Relaxed structures: ThCo2As2

Films of ThCo2As2 with (100) faces were cut to different thicknesses. Each has the bulk's composition, and bare surfaces. Indices refer to the conventional cell of the ordered crystal (P4/nmm). The in-plane lattice was held at the bulk's, and all atoms relaxed.

ThCo2As2 (P4/nmm), spin-polarized, relaxed in PBEsol:
{"group": "P4/nmm", "origin": 2, "cell": {"a": 4.134, "c": 9.24}, "sites": [["As", "2b", 0.25, 0.75, 0.5], ["As", "2c", 0.25, 0.25, 0.8685], ["Co", "2a", 0.25, 0.75, 0], ["Co", "2c", 0.25, 0.25, 0.6147], ["Th", "2c", 0.25, 0.25, 0.2463]]}

The (100) surface of ThCo2As2 (P4/nmm), 4.1 Å film, spin-polarized, relaxed in PBEsol:
10
Lattice="4.1336 0 0 0 9.2405 0 0 0 15.0672" pbc="T T F"
As 2.067 4.635 5.943
As 0 7.94 6.441
Th 0 2.484 6.768
Co 0 5.304 6.915
Co 2.067 8.874 6.962
Co 0 0.367 8.106
Co 2.067 3.937 8.153
Th 2.067 6.756 8.3
As 2.067 1.301 8.626
As 0 4.606 9.124

The (100) surface of ThCo2As2 (P4/nmm), 6.2 Å film, spin-polarized, relaxed in PBEsol:
15
Lattice="4.1336 0 0 0 9.2405 0 0 0 17.1344" pbc="T T F"
As 2.067 4.562 6.247
As 0 8.105 6.487
Th 0 2.263 6.594
Co 0 5.667 6.581
Co 2.067 9.157 6.811
Co 0 0.093 8.567
As 2.067 1.311 8.567
Co 2.067 3.61 8.567
As 0 4.598 8.567
Th 2.067 6.923 8.567
Co 2.067 9.157 10.324
Th 0 2.263 10.541
Co 0 5.667 10.553
As 0 8.105 10.648
As 2.067 4.562 10.887

The (100) surface of ThCo2As2 (P4/nmm), 8.3 Å film, spin-polarized, relaxed in PBEsol:
20
Lattice="4.1336 0 0 0 9.2405 0 0 0 19.2017" pbc="T T F"
As 2.067 4.557 6.202
As 0 8.188 6.443
Co 0 5.709 6.536
Th 0 2.257 6.709
Co 2.067 9.198 6.915
Th 2.067 6.904 8.392
Co 2.067 3.606 8.496
Co 0 0.082 8.592
As 0 4.631 8.559
As 2.067 1.306 8.754
As 0 7.935 10.448
As 2.067 4.609 10.643
Co 2.067 9.159 10.61
Co 0 5.634 10.706
Th 0 2.336 10.809
Co 0 0.042 12.287
Th 2.067 6.983 12.493
Co 2.067 3.532 12.666
As 2.067 1.052 12.759
As 0 4.684 13
